Relaxed structures: ScInN2

In ScInN2, every In atom was replaced by Al or Ga. Each began in the structure of ScInN2, and the atoms and the lattice relaxed within its symmetry.

ScInN2 (P4/nmm), relaxed in HSE06 (our DFT code):
{"group": "P4/nmm", "origin": 2, "cell": {"a": 3.23, "c": 9.134}, "sites": [["In", "2c", 0.25, 0.25, 0.1276], ["N", "2c", 0.25, 0.25, 0.3824], ["N", "2c", 0.25, 0.25, 0.8722], ["Sc", "2c", 0.25, 0.25, 0.6224]]}

ScInN2 (P4/nmm), relaxed in r2SCAN (our DFT code):
{"group": "P4/nmm", "origin": 2, "cell": {"a": 3.239, "c": 9.164}, "sites": [["In", "2c", 0.25, 0.25, 0.1277], ["N", "2c", 0.25, 0.25, 0.3827], ["N", "2c", 0.25, 0.25, 0.8721], ["Sc", "2c", 0.25, 0.25, 0.6221]]}

ScInN2 (P4/nmm), relaxed in r2SCAN+D3(BJ) (our DFT code):
{"group": "P4/nmm", "origin": 2, "cell": {"a": 3.227, "c": 9.13}, "sites": [["In", "2c", 0.25, 0.25, 0.1277], ["N", "2c", 0.25, 0.25, 0.3826], ["N", "2c", 0.25, 0.25, 0.8721], ["Sc", "2c", 0.25, 0.25, 0.6222]]}

ScInN2 (P4/nmm), relaxed in MS-PBEl (VASP):
{"group": "P4/nmm", "origin": 2, "cell": {"a": 3.257, "c": 9.229}, "sites": [["In", "2c", 0.25, 0.25, 0.1273], ["N", "2c", 0.25, 0.25, 0.3822], ["N", "2c", 0.25, 0.25, 0.8724], ["Sc", "2c", 0.25, 0.25, 0.623]]}

ScAlN2 (P4/nmm), relaxed in r2SCAN+D3(BJ) (our DFT code):
{"group": "P4/nmm", "origin": 2, "cell": {"a": 3.064, "c": 8.402}, "sites": [["Al", "2c", 0.25, 0.25, 0.1175], ["N", "2c", 0.25, 0.25, 0.361], ["N", "2c", 0.25, 0.25, 0.8888], ["Sc", "2c", 0.25, 0.25, 0.6364]]}

ScAlN2 (P4/nmm), relaxed in MS-PBEl (VASP):
{"group": "P4/nmm", "origin": 2, "cell": {"a": 3.103, "c": 8.466}, "sites": [["Al", "2c", 0.25, 0.25, 0.1173], ["N", "2c", 0.25, 0.25, 0.3611], ["N", "2c", 0.25, 0.25, 0.8894], ["Sc", "2c", 0.25, 0.25, 0.6363]]}

ScGaN2 (P4/nmm), unstable to distortion according to a learned potential, relaxed in HSE06 (our DFT code):
{"group": "P4/nmm", "origin": 2, "cell": {"a": 3.128, "c": 8.513}, "sites": [["Ga", "2c", 0.25, 0.25, 0.1198], ["N", "2c", 0.25, 0.25, 0.3678], ["N", "2c", 0.25, 0.25, 0.8864], ["Sc", "2c", 0.25, 0.25, 0.6353]]}

ScGaN2 (P4/nmm), unstable to distortion according to a learned potential, relaxed in PBEsol (our DFT code):
{"group": "P4/nmm", "origin": 2, "cell": {"a": 3.122, "c": 8.506}, "sites": [["Ga", "2c", 0.25, 0.25, 0.1209], ["N", "2c", 0.25, 0.25, 0.3696], ["N", "2c", 0.25, 0.25, 0.8862], ["Sc", "2c", 0.25, 0.25, 0.6343]]}

ScGaN2 (P4/nmm), unstable to distortion according to a learned potential, relaxed in r2SCAN+D3(BJ) (our DFT code):
{"group": "P4/nmm", "origin": 2, "cell": {"a": 3.123, "c": 8.499}, "sites": [["Ga", "2c", 0.25, 0.25, 0.1203], ["N", "2c", 0.25, 0.25, 0.3681], ["N", "2c", 0.25, 0.25, 0.8866], ["Sc", "2c", 0.25, 0.25, 0.635]]}

ScGaN2 (P4/nmm), unstable to distortion according to a learned potential, relaxed in MS-PBEl (VASP):
{"group": "P4/nmm", "origin": 2, "cell": {"a": 3.173, "c": 8.559}, "sites": [["Ga", "2c", 0.25, 0.25, 0.1186], ["N", "2c", 0.25, 0.25, 0.3679], ["N", "2c", 0.25, 0.25, 0.8874], ["Sc", "2c", 0.25, 0.25, 0.6352]]}

ScGaN2 (P4/nmm), held on the lattice of ScInN2, relaxed in HSE06 (our DFT code):
{"group": "P4/nmm", "origin": 2, "cell": {"a": 3.23, "c": 9.134}, "sites": [["Ga", "2c", 0.25, 0.25, 0.1137], ["N", "2c", 0.25, 0.25, 0.3515], ["N", "2c", 0.25, 0.25, 0.8913], ["Sc", "2c", 0.25, 0.25, 0.6527]]}

ScGaN2 (P4/nmm), held on the lattice of ScInN2, relaxed in PBEsol (our DFT code):
{"group": "P4/nmm", "origin": 2, "cell": {"a": 3.225, "c": 9.129}, "sites": [["Ga", "2c", 0.25, 0.25, 0.1156], ["N", "2c", 0.25, 0.25, 0.3631], ["N", "2c", 0.25, 0.25, 0.8883], ["Sc", "2c", 0.25, 0.25, 0.6414]]}

ScGaN2 (P4/nmm), held on the lattice of ScInN2, relaxed in r2SCAN (our DFT code):
{"group": "P4/nmm", "origin": 2, "cell": {"a": 3.239, "c": 9.165}, "sites": [["Ga", "2c", 0.25, 0.25, 0.114], ["N", "2c", 0.25, 0.25, 0.3521], ["N", "2c", 0.25, 0.25, 0.8914], ["Sc", "2c", 0.25, 0.25, 0.6522]]}

ScGaN2 (P4/nmm), held on the lattice of ScInN2, relaxed in r2SCAN+D3(BJ) (our DFT code):
{"group": "P4/nmm", "origin": 2, "cell": {"a": 3.227, "c": 9.13}, "sites": [["Ga", "2c", 0.25, 0.25, 0.1147], ["N", "2c", 0.25, 0.25, 0.3583], ["N", "2c", 0.25, 0.25, 0.8898], ["Sc", "2c", 0.25, 0.25, 0.6457]]}

ScGaN2 (P4/nmm), held on the lattice of ScInN2, relaxed in MS-PBEl (VASP):
{"group": "P4/nmm", "origin": 2, "cell": {"a": 3.257, "c": 9.23}, "sites": [["Ga", "2c", 0.25, 0.25, 0.1119], ["N", "2c", 0.25, 0.25, 0.3568], ["N", "2c", 0.25, 0.25, 0.8908], ["Sc", "2c", 0.25, 0.25, 0.6482]]}
